Zr2Ti3VPd2 (Pm)

This crystal was modelled from Ti5VPd2 (P-4m2) by replacing 40% of the Ti by Zr in an ordered pattern.

PBEsol: plane-wave DFT (VASP), gave the structure
MACE-MPA-0: machine-learned potential, relaxed for itself
r2SCAN: meta-GGA DFT (VASP), at the PBEsol geometry

Computing times, on virtual CPUs of a shared Intel Xeon server
Method | k-points | One run
PBEsol (VASP) | 7×7×7 | 3.5 min on 2 CPUs
r2SCAN (VASP) | 7×7×7 | 6.2 min on 2 CPUs
MACE-MPA-0 | n/a | under 1 s on 1 CPU
One run is the wall time to compute the 8-atom cell from scratch, at fixed geometry with those k-points, plus any analysis of its bands, orbitals and charges, which differs between methods.

The density of states is a broadened average over interpolated bands, and can be 20% or more from the value at the Fermi level itself.

Formation energy (eV/atom): PBEsol gives −0.283, MACE-MPA-0 gives −0.246
Volume per atom (Å³): PBEsol gives 16.60, MACE-MPA-0 gives 17.43
Bulk modulus (GPa): MACE-MPA-0 gives 129
Density of states within 0.4 eV of E_F (states/eV per atom): PBEsol gives 1.20, r2SCAN gives 1.09

It has no band gap in PBEsol.

At 0 K, MACE-MPA-0 finds no imaginary vibration in a supercell of 64 atoms. Its PBEsol energy of mixing from Ti5VPd2 and Zr5VPd2 in the P-4m2 structure is +22 meV/atom.

The crystal is monoclinic (Pm). Its primitive cell in POSCAR format:
Zr2Ti3VPd2
1.0
5.0964 0 0
0 5.1383 0.0203
0 0.0203 5.0708
Zr Ti V Pd
2 3 1 2
Direct
0 0.995 0.9959
0.5 0.2523 0.2592
0.2477 0.5068 0.7417
0.5 0.7507 0.2604
0.7523 0.5068 0.7417
0 0.9901 0.4993
0.5 0.9974 0.7508
0 0.5008 0.2512